Relaxed structures: La2CrAlO6

One point defect at a time was put into La2CrAlO6: Al vacancy; La-on-Al antisite; Cr vacancy. The perfect cell has 40 atoms. Its lattice was held, and the atoms relaxed.

A neutral Al vacancy in La2CrAlO6 (R-3), 40-atom cell, spin-polarized, relaxed in PBE (Quantum ESPRESSO):
{"group": "R-3", "cell": {"a": 10.997, "c": 13.28}, "sites": [["Al", "9d", 0, 0.5, 0.5], ["Cr", "3a", 0, 0, 0], ["Cr", "9e", 0, 0.5, 0], ["La", "6c", 0, 0, 0.2644], ["La", "18f", 0.0021, 0.5027, 0.247], ["O", "18f", 0.0014, 0.2787, 0.2456], ["O", "18f", 0.0062, 0.2248, 0.7471], ["O", "18f", 0.0589, 0.1798, 0.4125], ["O", "18f", 0.0606, 0.89, 0.9159]]}

A neutral La-on-Al antisite in La2CrAlO6 (R-3), 40-atom cell, spin-polarized, relaxed in PBE (Quantum ESPRESSO):
{"group": "R-3", "cell": {"a": 10.997, "c": 13.28}, "sites": [["Al", "9d", 0, 0.5, 0.5], ["Cr", "3a", 0, 0, 0], ["Cr", "9e", 0, 0.5, 0], ["La", "3b", 0, 0, 0.5], ["La", "6c", 0, 0, 0.2493], ["La", "18f", 0.0178, 0.5155, 0.7516], ["O", "18f", 0.0103, 0.2824, 0.2322], ["O", "18f", 0.0163, 0.2257, 0.7399], ["O", "18f", 0.0331, 0.1824, 0.4082], ["O", "18f", 0.0751, 0.9056, 0.9163]]}

A neutral Cr vacancy in La2CrAlO6 (R-3), 40-atom cell, spin-polarized, relaxed in PBE (Quantum ESPRESSO):
{"group": "R-3", "cell": {"a": 10.997, "c": 13.28}, "sites": [["Al", "3b", 0, 0, 0.5], ["Al", "9d", 0, 0.5, 0.5], ["Cr", "9e", 0, 0.5, 0], ["La", "6c", 0, 0, 0.2239], ["La", "18f", 0.0079, 0.5024, 0.744], ["O", "18f", 0.0058, 0.7261, 0.7411], ["O", "18f", 0.0096, 0.7818, 0.2429], ["O", "18f", 0.0601, 0.8777, 0.9113], ["O", "18f", 0.0669, 0.1691, 0.4176]]}
